Relaxed structures: ZnGeAs2

In ZnGeAs2, one As atom in 16 was replaced by Cl, Br or Bi. All runs used one cell of 32 atoms, in which the atoms and the lattice relaxed.

Cl substituting for As in ZnGeAs2 (I-42d), 1 in 16, spin-polarized, relaxed in r2SCAN:
32
Lattice="5.6624 -5.7389 -0.0389 5.6624 5.7389 -0.0389 -5.7398 0 11.3257" pbc="T T T"
Zn 5.676 5.651 0.007
As 7.126 -1.387 1.3
As 4.296 1.407 1.318
As 4.291 -4.344 1.413
As 1.468 -1.538 1.372
Zn 5.563 -2.65 2.657
Ge 2.845 -0.025 2.687
Ge 8.498 -0.001 2.78
Zn 5.665 2.839 2.768
As 4.161 -1.419 4.215
As 7.049 1.392 4.184
Cl 1.387 1.983 4.223
As 4.275 4.32 4.191
Zn 2.771 -2.9 5.639
Ge 5.6 -0.001 5.587
Ge -0.071 -0.025 5.759
Zn 2.873 3.089 5.75
As 4.145 1.395 6.994
As 1.305 -1.538 7.074
As -1.523 1.407 7.128
As 1.31 4.352 7.107
Zn 2.759 -0.088 8.4
Ge -0.09 -2.956 8.488
Ge -0.07 2.842 8.471
Zn -2.924 -0.008 8.575
As 4.179 -1.475 9.847
As 1.383 1.392 9.794
As 1.312 -4.347 9.938
As -1.483 -1.506 9.886
Zn -0.043 -0.008 11.196
Ge 2.785 2.783 11.245
Ge -2.897 2.842 11.3

Cl substituting for As in ZnGeAs2 (I-42d), 1 in 16, spin-polarized, relaxed in PBEsol (doubtful):
32
Lattice="5.6478 -5.7195 -0.0341 5.6478 5.7195 -0.0341 -5.7157 0 11.286" pbc="T T T"
Zn 5.673 5.627 0.012
As 7.096 -1.383 1.297
As 4.302 1.411 1.323
As 4.299 -4.335 1.408
As 1.465 -1.516 1.395
Zn 5.549 -2.647 2.643
Ge 2.842 0.003 2.727
Ge 8.472 -0.001 2.775
Zn 5.654 2.833 2.761
As 4.167 -1.437 4.216
As 7.034 1.404 4.177
Cl 1.387 1.921 4.211
As 4.254 4.283 4.172
Zn 2.766 -2.886 5.626
Ge 5.597 -0.001 5.578
Ge -0.069 0.003 5.695
Zn 2.872 3.072 5.745
As 1.308 -1.516 7.027
As 4.122 1.384 6.98
As -1.529 1.411 7.099
As 1.325 4.337 7.09
Ge -0.084 -2.942 8.45
Zn 2.748 -0.093 8.375
Ge -0.062 2.831 8.448
Zn -2.898 -0.011 8.544
As 4.176 -1.453 9.82
As 1.387 1.376 9.771
As 1.318 -4.343 9.903
As -1.471 -1.49 9.854
Zn -0.044 -0.011 11.164
Ge 2.789 2.777 11.224
Ge -2.88 2.831 11.26

Br substituting for As in ZnGeAs2 (I-42d), 1 in 16, relaxed in r2SCAN:
32
Lattice="5.7044 -5.6806 -0.1102 5.7001 5.6757 -0.0316 -5.8432 0.0811 11.432" pbc="T T T"
Zn 5.743 5.553 0.015
As 4.311 -4.34 1.334
As 1.594 -1.473 1.339
As 7.207 -1.472 1.308
As 4.405 1.345 1.26
Zn 5.465 -2.594 2.593
Zn 5.763 2.831 2.639
Ge 8.514 0.023 2.738
Ge 2.698 0.268 2.698
As 4.135 -1.268 4.11
As 7.093 1.429 4.158
As 4.255 4.242 4.175
Br 0.887 1.724 4.837
Zn 2.782 -2.742 5.536
Ge 5.622 0.032 5.54
Zn 2.9 3.12 5.894
Ge -0.391 -0.075 5.954
As 4.224 1.428 7.021
As 1.305 -1.414 7.066
As 1.287 4.384 7.196
As -1.698 1.503 7.264
Zn 2.771 0.023 8.41
Ge -0.111 -2.817 8.52
Ge -0.102 2.865 8.555
Zn -3.048 0.077 8.724
As 4.174 -1.376 9.843
As 1.373 1.409 9.838
As -1.532 -1.412 9.947
As 1.266 -4.183 10.001
Zn -0.036 0.022 11.279
Ge 2.739 2.822 11.297
Ge -2.889 2.88 11.412

Br substituting for As in ZnGeAs2 (I-42d), 1 in 16, relaxed in PBEsol:
32
Lattice="5.6809 -5.6622 -0.1053 5.6817 5.6623 -0.0263 -5.8122 0.0791 11.3811" pbc="T T T"
Ge 2.949 2.786 -0.015
Zn 5.722 5.525 0.02
As 4.313 -4.331 1.328
As 1.584 -1.466 1.349
As 7.174 -1.471 1.31
As 4.388 1.326 1.277
Zn 5.453 -2.596 2.596
Zn 5.74 2.823 2.63
Ge 8.485 0.029 2.731
Ge 2.653 0.292 2.716
As 4.105 -1.26 4.083
As 7.07 1.441 4.149
As 4.256 4.216 4.142
Br 0.878 1.78 4.82
Zn 2.783 -2.734 5.513
Ge 5.603 0.029 5.518
Ge -0.378 -0.084 5.917
Zn 2.906 3.116 5.861
As 1.33 -1.411 7.034
As 4.205 1.425 6.995
As -1.692 1.498 7.226
As 1.305 4.374 7.166
Zn 2.769 0.026 8.38
Ge -0.107 -2.804 8.481
Ge -0.086 2.851 8.516
Zn -3.035 0.082 8.684
As 4.17 -1.365 9.802
As 1.377 1.392 9.813
As -1.522 -1.389 9.903
As 1.261 -4.179 9.969
Zn -0.028 0.012 11.243
Ge 2.748 2.817 11.258

Bi substituting for As in ZnGeAs2 (I-42d), 1 in 16, relaxed in r2SCAN:
32
Lattice="5.728 -5.7133 -0.0057 5.728 5.7133 -0.0057 -5.7394 0 11.2631" pbc="T T T"
Ge 2.888 2.847 0.011
Zn 5.73 5.675 0.017
As 4.253 -4.309 1.364
As 1.464 -1.473 1.383
As 7.194 -1.386 1.351
As 4.342 1.411 1.364
Zn 5.584 -2.716 2.625
Ge 2.921 -0.043 2.73
Ge 8.587 0.002 2.821
Zn 5.734 2.849 2.806
As 4.281 -1.424 4.208
As 7.156 1.418 4.214
Bi 1.428 1.579 4.22
As 4.302 4.289 4.226
Zn 2.849 -2.865 5.628
Ge 5.725 0.002 5.607
Ge -0.065 -0.043 5.71
Zn 2.999 2.997 5.81
As 1.392 -1.473 7.057
As -1.487 1.411 7.076
As 4.331 1.405 7.071
As 1.389 4.327 7.084
Zn 2.853 -0.038 8.418
Ge -0.032 2.847 8.429
Ge 0.019 -2.901 8.49
Zn -2.892 0.008 8.516
As 4.286 -1.449 9.846
As 1.42 1.422 9.775
As 1.424 -4.291 9.922
As -1.442 -1.474 9.852
Zn 0.008 0.008 11.187
Ge 2.825 2.812 11.208

Bi substituting for As in ZnGeAs2 (I-42d), 1 in 16, relaxed in PBEsol:
32
Lattice="5.7133 -5.6974 -0.0063 5.7133 5.6974 -0.0063 -5.7258 0 11.2373" pbc="T T T"
Ge 2.883 2.836 0.013
Zn 5.716 5.654 0.017
As 7.168 -1.38 1.345
As 4.257 -4.301 1.359
As 1.448 -1.47 1.382
As 4.347 1.403 1.362
Zn 5.562 -2.698 2.609
Ge 2.909 -0.038 2.727
Ge 8.566 0.004 2.817
Zn 5.718 2.841 2.798
As 4.265 -1.431 4.2
As 7.137 1.429 4.204
Bi 1.424 1.597 4.21
As 4.295 4.266 4.214
Zn 2.842 -2.857 5.616
Ge 5.708 0.004 5.591
Ge -0.061 -0.038 5.694
Zn 2.998 2.999 5.804
As 1.399 -1.47 7.039
As -1.499 1.403 7.058
As 4.304 1.397 7.055
As 1.393 4.317 7.069
Zn 2.844 -0.043 8.397
Ge -0.035 2.836 8.407
Ge 0.018 -2.896 8.469
Zn -2.887 0.006 8.499
As 1.416 1.404 9.749
As -1.439 -1.46 9.829
As 4.274 -1.435 9.822
As 1.419 -4.294 9.902
Zn 0.008 0.006 11.158
Ge 2.817 2.801 11.182
